MgCuZn2 (P63/mmc)

The starting structure is a calculated one from the Alexandria database (agm003262234).

Method
r2SCAN: meta-GGA DFT (our DFT code), gave the structure
PBEsol: plane-wave DFT (our DFT code), relaxed for itself
PET-MAD-S 1.6: machine-learned potential, relaxed for itself

Computing times, on virtual CPUs of a shared AMD EPYC server
Method | k-points | One run
r2SCAN (our DFT code) | 10×10×5 | 33 s on 1 CPU
r2SCAN (GPAW) | 10×10×5 | not given
PBEsol (our DFT code) | 10×10×5 | 22 s on 1 CPU
r2SCAN (VASP) | 10×10×5 | not given
HLE17 (VASP) | 10×10×5 | not given
HSE06 (our DFT code) | 8×8×4 | 38 s on 4 CPUs
PET-MAD-S 1.6 | n/a | under 1 s on 1 CPU
One run is the wall time to compute the 8-atom cell from scratch, at fixed geometry with those k-points, plus any analysis of its bands, orbitals and charges, which differs between methods.

The density of states is a broadened average over interpolated bands, and can be 20% or more from the value at the Fermi level itself.

Structure
The crystal is hexagonal (P63/mmc). Its primitive cell in fractional coordinates:
a, b, c = 4.183, 4.183, 8.117 Å; α, β, γ = 90°, 90°, 120°
Mg 0.3333 0.6667 0.25
Mg 0.6667 0.3333 0.75
Cu 0 0 0
Cu 0 0 0.5
Zn 0.3333 0.6667 0.5839
Zn 0.6667 0.3333 0.4161
Zn 0.6667 0.3333 0.0839
Zn 0.3333 0.6667 0.9161

Properties
Formation energy (eV/atom): r2SCAN gives −0.075, PBEsol gives −0.061, PET-MAD-S 1.6 gives −0.088
Volume per atom (Å³): r2SCAN gives 15.37, PBEsol gives 15.19, PET-MAD-S 1.6 gives 15.32
Bulk modulus (GPa): PBEsol gives 82, PET-MAD-S 1.6 gives 77
Density of states at E_F (states/eV per atom): r2SCAN gives 0.22, PBEsol gives 0.23
Shear modulus (GPa): PBEsol gives 38, PET-MAD-S 1.6 gives 31
Debye temperature from elasticity (K): PBEsol gives 339, PET-MAD-S 1.6 gives 308
Highest phonon at Γ (cm⁻¹): PBEsol gives 285, PET-MAD-S 1.6 gives 289

It has no band gap in r2SCAN. It has none in HSE06 either.

Stability
At 0 K, PBEsol finds no imaginary vibration at the zone centre.